KNa3Cu2As2 (Pm)

This crystal was built from Na2CuAs (Cmcm) by replacing 25% of the Na by K in an ordered pattern.

How was it computed?
Our DFT code relaxed the cell in HSE06, with our DFT code's soft PAW datasets, plane waves to 420 eV, Gaussian smearing of 0.02 eV, and energies, forces and stresses corrected to twice the k-points along each axis by r2SCAN's change. A copy was also relaxed with r2SCAN (our DFT code) and the machine-learned potential PET-OMat-S.

Computing times, on virtual CPUs of a shared AMD EPYC server
Method | k-points | One run
HSE06 (our DFT code) | 4×4×4 | 1.9 min on 2 CPUs
r2SCAN (our DFT code) | 5×5×5 | 90 s on 1 CPU
r2SCAN+D3(BJ) (our DFT code) | 5×5×5 | 79 s on 1 CPU
PET-OMat-S | n/a | under 1 s on 1 CPU
One run is the wall time to compute the 8-atom cell from scratch, at fixed geometry with those k-points, plus any analysis of its bands, orbitals and charges, which differs between methods. Semilocal runs correct the energies, forces and stresses of HSE06 (our DFT code) for a coarse k-mesh, and a single run's time leaves them out.

Where are the atoms?
The crystal is monoclinic, Pm (No. 6), with a = 5.692 Å, b = 5.429 Å, c = 6.146 Å, β = 103.2°. Its sites are K 1b (0.548, 1/2, 0.184); Na 1a (0.460, 0, 0.816), 1a (0.818, 0, 0.495), 1b (0.187, 1/2, 0.518); Cu 2c (0.996, 0.247, 0.996); As 1b (0.754, 1/2, 0.726), 1a (0.240, 0, 0.269).

What does the calculation predict?
Band gap (eV): HSE06 gives 1.20, r2SCAN gives 0.83
Formation energy (eV/atom): HSE06 gives −0.428, r2SCAN gives −0.440, PET-OMat-S gives −0.347
Volume per atom (Å³): HSE06 gives 23.12, r2SCAN gives 22.61, PET-OMat-S gives 23.21
Bulk modulus (GPa): PET-OMat-S gives 27
Harmonic-mean electron mass (m_e): r2SCAN gives 0.252
Shear modulus (GPa): PET-OMat-S gives 14

In HSE06 the gap is indirect. Local-orbital optB88-vdW in the program CP2K has no result, as its relaxation didn't settle in 14 steps.

What is known of its stability?
At 0 K, HSE06 finds no imaginary vibration at the zone centre. Its HSE06 energy of mixing from Na2CuAs and K2CuAs in the Cmcm structure is +24 meV/atom.